Computed properties of BaLi2AgZn (I4mm)

BaLi2AgZn was built from BaMg2AgZn (I4mm) by replacing Mg by Li.

How was it computed?
The geometry is from r2SCAN (500 eV cutoff) under symmetry constraints. Values from the hybrid HSE06, PBEsol and r2SCAN+D3(BJ)+SOC follow a separate relaxation.

Computing times, on virtual CPUs of a shared AMD EPYC server
Method | k-points | One run
r2SCAN | 8×8×8 | 52 s on 1 CPU
PBEsol | 8×8×8 | 31 s on 1 CPU
r2SCAN+D3(BJ)+SOC | 8×8×8 | 1.8 min on 1 CPU
HSE06 | 7×7×7 | 61 s on 4 CPUs
One run is the wall time to compute the 5-atom cell from scratch, at fixed geometry with those k-points, plus any analysis of its bands, orbitals and charges, which differs between methods.

HSE06 tends to make a metal's bands too wide and its moments too large, so a GGA is often nearer to measurement. The density of states is a broadened average over interpolated bands, and can be 20% or more from the value at the Fermi level itself.

What does the calculation predict?
Property | r2SCAN | HSE06 | PBEsol | r2SCAN+D3(BJ)+SOC
Formation energy (eV/atom) | −0.132 | −0.131 | −0.122 | −0.113
Volume per atom (Å³) | 25.21 | 26.06 | 23.94 | 24.30
Bulk modulus (GPa) | n/a | 21 | 25 | n/a
Density of states at E_F (states/eV per atom) | 0.51 | 0.46 | 0.53 | 0.50
Shear modulus (GPa) | n/a | 11 | n/a | n/a
Debye temperature from elasticity (K) | n/a | 179 | n/a | n/a
Highest phonon at Γ (cm⁻¹) | 283 | 271 | 298 | n/a

It has no band gap in r2SCAN. It has none in HSE06 either. The machine-learned potential SevenNet-l3i5 has no result, as it relaxes the crystal to another structure.

What is known of its stability?
At 0 K, r2SCAN finds no imaginary vibration at the zone centre.

Where are the atoms?
data_BaLi2AgZn
_symmetry_space_group_name_H-M 'I4mm'
_symmetry_Int_Tables_number 107
_cell_length_a 4.484
_cell_length_b 4.484
_cell_length_c 12.537
_cell_angle_alpha 90
_cell_angle_beta 90
_cell_angle_gamma 90
loop_
_atom_site_label
_atom_site_fract_x
_atom_site_fract_y
_atom_site_fract_z
Li1 0 0.5 0.253
Zn1 0 0 0.3902
Ag1 0 0 0.6111
Ba1 0 0 0.0029